Relaxed structures: Ba2TiSnO6

The amount of H in Ba2TiSnO6 was varied, by putting it in place of one O atom (site 2 of 5) in cells of 40, 20 and 10 atoms. In each cell the atoms and the lattice relaxed.

Ba2TiSnO6 (Pmm2), relaxed in PBEsol:
{"group": "Pmm2", "cell": {"a": 4.049, "b": 8.051, "c": 4.1}, "sites": [["Ba", "2g", 0, 0.2433, 0.0034], ["O", "1a", 0, 0, 0.4898], ["O", "1b", 0, 0.5, 0.4962], ["O", "1c", 0.5, 0, 0.9731], ["O", "1d", 0.5, 0.5, 0.9953], ["O", "2h", 0.5, 0.2408, 0.488], ["Sn", "1d", 0.5, 0.5, 0.4963], ["Ti", "1c", 0.5, 0, 0.5262]]}

H substituting for O (site 2 of 5) in Ba2TiSnO6 (Pmm2), 4.17% H, spin-polarized, relaxed in PBEsol:
40
Lattice="-8.1292 0 -0.019 4.0469 0 8.0998 -4.0646 8.1311 -0.0095" pbc="T T T"
O -2.053 0.007 2.034
Sn -6.118 2.033 1.991
O -6.118 4.069 2.041
O -2.053 4.059 2.034
O -8.151 6.098 2.011
Sn -6.118 6.106 2.025
O -4.086 6.099 2.021
Sn -2.053 6.091 2.035
O -10.182 8.128 2.032
O -4.085 2.033 2.055
Sn -2.054 2.033 2.089
O -0.023 2.033 2.073
H -6.124 2.033 3.955
Ba -4.08 4.091 4.144
Ba -0.03 4.095 4.15
O -6.127 6.109 4.122
O -2.062 6.088 4.132
Ba -8.145 8.105 4.134
Ba -4.094 8.102 4.14
O -2.066 2.033 4.158
O 2 0.066 6.029
O -4.154 2.033 6.028
O 0.002 2.033 6.04
O -6.13 3.999 6.01
Ti -2.038 2.033 6.072
O -2.057 4.075 6.087
Ti -6.115 6.128 6.066
O -4.102 6.095 6.075
Ti -2.051 6.068 6.076
O -0.038 6.101 6.085
O -6.122 8.122 6.078
Ti 2.015 2.033 6.252
O -2.074 2.033 8.014
Ba -4.087 4.091 8.025
Ba -0.038 4.093 8.036
O -6.135 6.069 8.011
O -2.071 6.127 8.02
Ba -8.152 8.105 8.015
Ba -4.102 8.104 8.026
O 1.995 2.033 8.075

H substituting for O (site 2 of 5) in Ba2TiSnO6 (Pmm2), 4.17% H, spin-polarized, relaxed in r2SCAN:
40
Lattice="-8.1615 0 -0.0192 4.0631 0 8.1376 -4.0808 8.1638 -0.0096" pbc="T T T"
O -2.061 0.008 2.049
Sn -6.142 2.041 1.988
O -6.142 4.084 2.044
O -2.061 4.074 2.049
O -8.183 6.123 2.026
Sn -6.142 6.13 2.036
O -4.102 6.123 2.035
Sn -2.061 6.115 2.046
O -10.223 8.161 2.034
O -4.1 2.041 2.06
Sn -2.062 2.041 2.101
O -0.023 2.041 2.071
H -6.15 2.041 3.915
O -6.15 6.131 4.132
O -2.069 6.115 4.141
Ba -8.181 8.139 4.149
O -2.071 2.041 4.169
Ba -4.1 4.106 4.159
Ba -0.027 4.111 4.164
Ba -4.107 8.135 4.155
O -6.155 4.006 6.045
O 2.006 0.076 6.064
O -4.182 2.041 6.061
Ti -2.043 2.041 6.099
O 0.011 2.041 6.073
O -2.064 4.098 6.114
O -4.119 6.12 6.104
Ti -2.06 6.085 6.105
O -0.038 6.126 6.114
Ti -6.141 6.161 6.095
O -6.145 8.148 6.105
Ti 2.02 2.041 6.303
O -2.079 2.041 8.058
O 2.003 2.041 8.13
Ba -4.105 4.109 8.068
Ba -0.038 4.111 8.079
O -6.158 6.097 8.061
O -2.078 6.148 8.071
Ba -8.185 8.137 8.058
Ba -4.118 8.135 8.07

H substituting for O (site 2 of 5) in Ba2TiSnO6 (Pmm2), 8.33% H, relaxed in PBEsol:
20
Lattice="-4.0896 4.0802 -0.0107 4.0896 4.0802 0.0107 0.0155 -4.0802 -8.1506" pbc="T T T"
Sn -2.05 2.04 -6.151
O -0.01 -2.04 -6.074
O -2.047 -0.004 -6.083
O 2.042 0.004 -6.073
O -0.002 2.04 -6.082
Sn 2.041 2.04 -6.039
Ba 0.004 0.005 -3.968
H -2.073 2.04 -4.05
Ba 0.004 4.075 -3.968
O 2.015 2.04 -3.935
O -0.094 2.04 -2.071
O -2.053 4.04 -2.073
O 2.037 4.121 -2.062
O -0.012 6.12 -2.063
Ti 2.097 2.04 -2.039
Ti -2.015 2.04 -1.888
O 1.997 2.04 -0.11
Ba -0.001 0.002 -0.044
Ba -0.001 4.078 -0.044
O 2.004 6.12 -0.05

H substituting for O (site 2 of 5) in Ba2TiSnO6 (Pmm2), 8.33% H, relaxed in HSE06:
20
Lattice="-4.0968 4.0821 -0.0114 4.0968 4.0821 0.0114 0.0143 -4.0821 -8.195" pbc="T T T"
Sn -2.054 2.041 -6.207
O -0.01 -2.041 -6.108
O -2.052 -0.003 -6.117
O 2.045 0.003 -6.106
O -0.003 2.041 -6.114
Sn 2.044 2.041 -6.067
H -2.081 2.041 -4.087
Ba 0.005 0.008 -3.994
O 2.017 2.041 -3.954
Ba 0.005 4.074 -3.994
O -0.115 2.041 -2.076
Ti 2.12 2.041 -2.051
O -2.057 4.041 -2.077
O 2.039 4.123 -2.066
O -0.03 6.123 -2.066
Ti -2.009 2.041 -1.887
O 2.002 2.041 -0.108
O 2.009 6.123 -0.054
Ba 0.002 0.004 -0.043
Ba 0.002 4.078 -0.043

H substituting for O (site 2 of 5) in Ba2TiSnO6 (Pmm2), 16.7% H, relaxed in PBEsol:
10
Lattice="0 -4.1046 0 -4.1405 0 -0.0028 0.0309 0 -8.107" pbc="T T T"
Sn -2.055 -2.052 -6.065
O 0.013 -2.052 -5.995
O -2.053 0 -6.003
Ba -4.101 0 -3.975
H -2.169 -2.052 -3.936
O -0.076 -2.052 -2.09
O -2.051 0 -2.119
Ti -1.981 -2.052 -1.956
O -2.156 -2.052 -0.095
Ba -4.118 0 -0.045

H substituting for O (site 2 of 5) in Ba2TiSnO6 (Pmm2), 16.7% H, relaxed in r2SCAN:
10
Lattice="0 -4.1196 0 -4.1584 0 -0.003 0.0306 0 -8.1727" pbc="T T T"
Sn -2.065 -2.06 -6.131
O 0.012 -2.06 -6.053
O -2.064 0 -6.058
H -2.161 -2.06 -3.969
Ba -4.125 0 -4.013
O -0.083 -2.06 -2.098
O -2.069 0 -2.126
Ti -1.991 -2.06 -1.965
O -2.149 -2.06 -0.083
Ba -4.141 0 -0.046

H substituting for O (site 2 of 5) in Ba2TiSnO6 (Pmm2), 16.7% H, relaxed in HSE06:
10
Lattice="0 -4.116 0 -4.1799 0 0.0001 0.0369 0 -8.1821" pbc="T T T"
Sn -2.068 -2.058 -6.154
O 0.018 -2.058 -6.078
O -2.065 0 -6.059
Ba -4.127 0 -4.033
H -2.208 -2.058 -3.905
O -0.116 -2.058 -2.108
O -2.065 0 -2.113
Ti -1.968 -2.058 -1.961
O -2.174 -2.058 -0.111
Ba -4.147 0 -0.041
